CoAgAl2 (P4/mmm)

The starting structure is that of NiAl (Pm-3m), with Ni replaced by equal parts of Co and Ag in one ordered arrangement.

How was it computed?
PBEsol: plane-wave DFT (VASP), gave the structure
PET-OMat-S: machine-learned potential, relaxed for itself

Computing times, on virtual CPUs of a shared server
Method | k-points | One run
PBEsol (VASP) | 13×13×6 | 2.7 min on 1 CPU
PET-OMat-S | n/a | under 1 s on 1 CPU
One run is the wall time to compute the 4-atom cell from scratch, at fixed geometry with those k-points, plus any analysis of its bands, orbitals and charges, which differs between methods.

The density of states is a broadened average over interpolated bands, and can be 20% or more from the value at the Fermi level itself. The Fermi velocity is from interpolated bands, which at times puts it 10 to 20% too low. Bulk CoAgAl2 was computed with parallel spins. At its relaxed geometry under PBEsol, the lower of two antiparallel starts ends within 15 meV per magnetic atom, so the true order is left open.

Where are the atoms?
The crystal is tetragonal (P4/mmm). Its primitive cell in JSON:
{"lattice_angstrom": [[2.854, 0.0, 0.0], [0.0, 2.854, 0.0], [0.0, 0.0, 6.6845]], "species": ["Al", "Al", "Co", "Ag"], "fractional": [[0.5, 0.5, 0.292], [0.5, 0.5, 0.708], [0.0, 0.0, 0.5], [0.0, 0.0, 0.0]]}

What does the calculation predict?
Formation energy (eV/atom): PBEsol gives −0.358, PET-OMat-S gives −0.328
Spin moment per atom (μB): PBEsol gives 0.13
Volume per atom (Å³): PBEsol gives 13.61, PET-OMat-S gives 14.07
Bulk modulus (GPa): PET-OMat-S gives 116
Density of states at E_F (states/eV per atom): PBEsol gives 0.35
Highest phonon at Γ (cm⁻¹): PBEsol gives 356, PET-OMat-S gives 352
Mean Fermi velocity (10⁵ m/s): PBEsol gives 6.2

It has no band gap in PBEsol, and the states at the Fermi level are mainly Co d. The force field EAM has no result, as it relaxes the parent to another structure.

What is known of its stability?
At 0 K, PBEsol finds no imaginary vibration at the zone centre, though PET-OMat-S finds a vibration that is very soft or unstable.